Relaxed structures: La2TaNbO8

Biaxial strain was applied to La2TaNbO8 in the (100) plane. Positive strain is tensile. Indices refer to the conventional cell of the ordered crystal (C2). The atoms and the rest of the lattice relaxed, so that the only stress is the imposed one.

La2TaNbO8 (C2), -1.6% biaxial strain in the (100) plane, relaxed in HSE06 (VASP):
{"group": "C2", "cell": {"a": 7.219, "b": 11.296, "c": 5.078, "beta": 128.55}, "sites": [["La", "2a", 0, 0.3675, 0], ["La", "2b", 0, 0.633, 0.5], ["Nb", "2b", 0, 0.0981, 0.5], ["O", "4c", 0.1482, 0.2041, 0.4113], ["O", "4c", 0.1484, 0.7952, 0.9107], ["O", "4c", 0.2242, 0.0317, 0.9438], ["O", "4c", 0.2325, 0.9676, 0.449], ["Ta", "2a", 0, 0.9043, 0]]}

La2TaNbO8 (C2), -1.6% biaxial strain in the (100) plane, relaxed in PBEsol (VASP):
{"group": "C2", "cell": {"a": 7.171, "b": 11.206, "c": 5.055, "beta": 128.26}, "sites": [["La", "2a", 0, 0.3674, 0], ["La", "2b", 0, 0.6332, 0.5], ["Nb", "2b", 0, 0.0973, 0.5], ["O", "4c", 0.15, 0.2061, 0.4121], ["O", "4c", 0.1504, 0.7931, 0.9123], ["O", "4c", 0.2245, 0.0311, 0.9492], ["O", "4c", 0.2318, 0.9682, 0.4536], ["Ta", "2a", 0, 0.905, 0]]}

La2TaNbO8 (C2), -1.6% biaxial strain in the (100) plane, relaxed in r2SCAN (VASP):
{"group": "C2", "cell": {"a": 7.248, "b": 11.307, "c": 5.097, "beta": 128.67}, "sites": [["La", "2a", 0, 0.368, 0], ["La", "2b", 0, 0.6326, 0.5], ["Nb", "2b", 0, 0.099, 0.5], ["O", "4c", 0.1496, 0.2053, 0.4121], ["O", "4c", 0.1496, 0.7942, 0.9123], ["O", "4c", 0.2251, 0.0317, 0.9443], ["O", "4c", 0.2324, 0.9674, 0.4483], ["Ta", "2a", 0, 0.9032, 0]]}

La2TaNbO8 (C2), -0.8% biaxial strain in the (100) plane, relaxed in HSE06 (VASP):
{"group": "C2", "cell": {"a": 7.237, "b": 11.388, "c": 5.119, "beta": 129.19}, "sites": [["La", "2a", 0, 0.3681, 0], ["La", "2b", 0, 0.6325, 0.5], ["Nb", "2b", 0, 0.0988, 0.5], ["O", "4c", 0.1477, 0.2032, 0.411], ["O", "4c", 0.1478, 0.7961, 0.9102], ["O", "4c", 0.2262, 0.0316, 0.9421], ["O", "4c", 0.2348, 0.9677, 0.4473], ["Ta", "2a", 0, 0.9036, 0]]}

La2TaNbO8 (C2), -0.8% biaxial strain in the (100) plane, relaxed in PBEsol (VASP):
{"group": "C2", "cell": {"a": 7.184, "b": 11.297, "c": 5.096, "beta": 128.88}, "sites": [["La", "2a", 0, 0.3677, 0], ["La", "2b", 0, 0.6329, 0.5], ["Nb", "2b", 0, 0.0976, 0.5], ["O", "4c", 0.1492, 0.2051, 0.4115], ["O", "4c", 0.1495, 0.7942, 0.9115], ["O", "4c", 0.2262, 0.0308, 0.9482], ["O", "4c", 0.2338, 0.9685, 0.4527], ["Ta", "2a", 0, 0.9047, 0]]}

La2TaNbO8 (C2), -0.8% biaxial strain in the (100) plane, relaxed in r2SCAN (VASP):
{"group": "C2", "cell": {"a": 7.267, "b": 11.399, "c": 5.139, "beta": 129.33}, "sites": [["La", "2a", 0, 0.3684, 0], ["La", "2b", 0, 0.6321, 0.5], ["Nb", "2b", 0, 0.0997, 0.5], ["O", "4c", 0.149, 0.7951, 0.9119], ["O", "4c", 0.149, 0.2045, 0.4117], ["O", "4c", 0.2272, 0.0315, 0.9425], ["O", "4c", 0.2347, 0.9676, 0.4467], ["Ta", "2a", 0, 0.9025, 0]]}

La2TaNbO8 (C2), +0.8% biaxial strain in the (100) plane, relaxed in HSE06 (VASP):
{"group": "C2", "cell": {"a": 7.294, "b": 11.572, "c": 5.202, "beta": 130.6}, "sites": [["La", "2a", 0, 0.3696, 0], ["La", "2b", 0, 0.6308, 0.5], ["Nb", "2b", 0, 0.1016, 0.5], ["O", "4c", 0.1475, 0.7975, 0.9098], ["O", "4c", 0.1477, 0.202, 0.4106], ["O", "4c", 0.2311, 0.0318, 0.9363], ["O", "4c", 0.2399, 0.9673, 0.4418], ["Ta", "2a", 0, 0.9007, 0]]}

La2TaNbO8 (C2), +0.8% biaxial strain in the (100) plane, relaxed in PBEsol (VASP):
{"group": "C2", "cell": {"a": 7.22, "b": 11.479, "c": 5.178, "beta": 130.17}, "sites": [["La", "2a", 0, 0.3687, 0], ["La", "2b", 0, 0.6319, 0.5], ["Nb", "2b", 0, 0.0988, 0.5], ["O", "4c", 0.1483, 0.2033, 0.4111], ["O", "4c", 0.1484, 0.7961, 0.9108], ["O", "4c", 0.2301, 0.0305, 0.9452], ["O", "4c", 0.2383, 0.9687, 0.4499], ["Ta", "2a", 0, 0.9034, 0]]}

La2TaNbO8 (C2), +0.8% biaxial strain in the (100) plane, relaxed in r2SCAN (VASP):
{"group": "C2", "cell": {"a": 7.327, "b": 11.583, "c": 5.222, "beta": 130.81}, "sites": [["La", "2a", 0, 0.3699, 0], ["La", "2b", 0, 0.6306, 0.5], ["Nb", "2b", 0, 0.1028, 0.5], ["O", "4c", 0.1487, 0.7962, 0.9112], ["O", "4c", 0.1489, 0.2035, 0.4111], ["O", "4c", 0.2323, 0.0318, 0.9362], ["O", "4c", 0.2398, 0.9673, 0.4405], ["Ta", "2a", 0, 0.8992, 0]]}

La2TaNbO8 (C2), +1.6% biaxial strain in the (100) plane, relaxed in HSE06 (VASP):
{"group": "C2", "cell": {"a": 7.345, "b": 11.663, "c": 5.245, "beta": 131.49}, "sites": [["La", "2a", 0, 0.3708, 0], ["La", "2b", 0, 0.6296, 0.5], ["Nb", "2b", 0, 0.1049, 0.5], ["O", "4c", 0.148, 0.7973, 0.9093], ["O", "4c", 0.1482, 0.2022, 0.41], ["O", "4c", 0.2347, 0.0327, 0.9304], ["O", "4c", 0.243, 0.9666, 0.4359], ["Ta", "2a", 0, 0.8972, 0]]}

La2TaNbO8 (C2), +1.6% biaxial strain in the (100) plane, relaxed in PBEsol (VASP):
{"group": "C2", "cell": {"a": 7.246, "b": 11.57, "c": 5.219, "beta": 130.87}, "sites": [["La", "2a", 0, 0.3694, 0], ["La", "2b", 0, 0.6311, 0.5], ["Nb", "2b", 0, 0.1001, 0.5], ["O", "4c", 0.1484, 0.7968, 0.9109], ["O", "4c", 0.1484, 0.2027, 0.4112], ["O", "4c", 0.2325, 0.0306, 0.9426], ["O", "4c", 0.2407, 0.9686, 0.4475], ["Ta", "2a", 0, 0.902, 0]]}

La2TaNbO8 (C2), +1.6% biaxial strain in the (100) plane, relaxed in r2SCAN (VASP):
{"group": "C2", "cell": {"a": 7.382, "b": 11.675, "c": 5.265, "beta": 131.74}, "sites": [["La", "2a", 0, 0.371, 0], ["La", "2b", 0, 0.6293, 0.5], ["Nb", "2b", 0, 0.1064, 0.5], ["O", "4c", 0.1494, 0.7959, 0.9107], ["O", "4c", 0.1496, 0.2038, 0.4104], ["O", "4c", 0.236, 0.0327, 0.93], ["O", "4c", 0.2427, 0.9666, 0.4342], ["Ta", "2a", 0, 0.8954, 0]]}

La2TaNbO8 (C2), +1.6% biaxial strain in the (100) plane, other dimensions held, relaxed in HSE06 (VASP):
{"group": "C2", "cell": {"a": 7.316, "b": 11.663, "c": 5.243, "beta": 130.4}, "sites": [["La", "2a", 0, 0.3701, 0], ["La", "2b", 0, 0.6303, 0.5], ["Nb", "2b", 0, 0.1018, 0.5], ["O", "4c", 0.1467, 0.7986, 0.9082], ["O", "4c", 0.147, 0.2009, 0.4092], ["O", "4c", 0.2318, 0.0327, 0.9318], ["O", "4c", 0.2404, 0.9665, 0.4372], ["Ta", "2a", 0, 0.9004, 0]]}

La2TaNbO8 (C2), +1.6% biaxial strain in the (100) plane, other dimensions held, relaxed in PBEsol (VASP):
{"group": "C2", "cell": {"a": 7.247, "b": 11.57, "c": 5.219, "beta": 129.98}, "sites": [["La", "2a", 0, 0.3691, 0], ["La", "2b", 0, 0.6315, 0.5], ["Nb", "2b", 0, 0.0986, 0.5], ["O", "4c", 0.1473, 0.7975, 0.9091], ["O", "4c", 0.1474, 0.202, 0.4095], ["O", "4c", 0.2304, 0.0312, 0.9417], ["O", "4c", 0.2387, 0.9679, 0.4464], ["Ta", "2a", 0, 0.9036, 0]]}

La2TaNbO8 (C2), +1.6% biaxial strain in the (100) plane, other dimensions held, relaxed in r2SCAN (VASP):
{"group": "C2", "cell": {"a": 7.341, "b": 11.675, "c": 5.263, "beta": 130.48}, "sites": [["La", "2a", 0, 0.3704, 0], ["La", "2b", 0, 0.6301, 0.5], ["Nb", "2b", 0, 0.1026, 0.5], ["O", "4c", 0.1476, 0.7974, 0.9092], ["O", "4c", 0.1479, 0.2023, 0.4092], ["O", "4c", 0.2329, 0.0327, 0.9322], ["O", "4c", 0.2401, 0.9664, 0.4363], ["Ta", "2a", 0, 0.8993, 0]]}
